Ag3Cu3Al2 (Pm)

Ag3Cu3Al2 was modelled from Ag3Cu3Sn2 (Pm; itself made from Ag3Sn by substitution) by replacing Sn by Al.

VASP relaxed the cell in PBE, with PBE PAW potentials (Al, Cu, Ag), a 500 eV cutoff, Gaussian smearing of 0.1 eV. A copy was also relaxed with the machine-learned potential PET-OMAD-S.

Computing times, on virtual CPUs of a shared server
Method | k-points | One run
PBE (VASP) | 8×9×7 | 5.1 min on 2 CPUs
r2SCAN (VASP) | 8×9×7 | 5.3 min on 8 CPUs
PET-OMAD-S | n/a | under 1 s on 1 CPU
One run is the wall time to compute the 8-atom cell from scratch, at fixed geometry with those k-points, plus any analysis of its bands, orbitals and charges, which differs between methods.

The density of states is a broadened average over interpolated bands, and can be 20% or more from the value at the Fermi level itself.

Property | PBE | PET-OMAD-S
Formation energy (eV/atom) | −0.072 | −0.096
Volume per atom (Å³) | 14.89 | 14.12
Bulk modulus (GPa) | n/a | 122
Density of states at E_F (states/eV per atom) | 0.32 | n/a

It has no band gap in PBE. Local-orbital PBEsol in the program CP2K has no result, as it failed a test of convergence.

At 0 K, PET-OMAD-S finds no imaginary vibration in a supercell of 64 atoms.

The crystal is monoclinic, Pm (No. 6), with a = 4.845 Å, b = 4.419 Å, c = 5.564 Å, β = 91.2°. Its sites are Cu 1b (0.342, 1/2, 0.989), 1a (0.652, 0, 0.511), 1a (0.182, 0, 0.743); Ag 1b (0.849, 1/2, 0.756), 1a (0.174, 0, 0.244), 1b (0.812, 1/2, 0.256); Al 1a (0.653, 0, 0.986), 1b (0.337, 1/2, 0.515).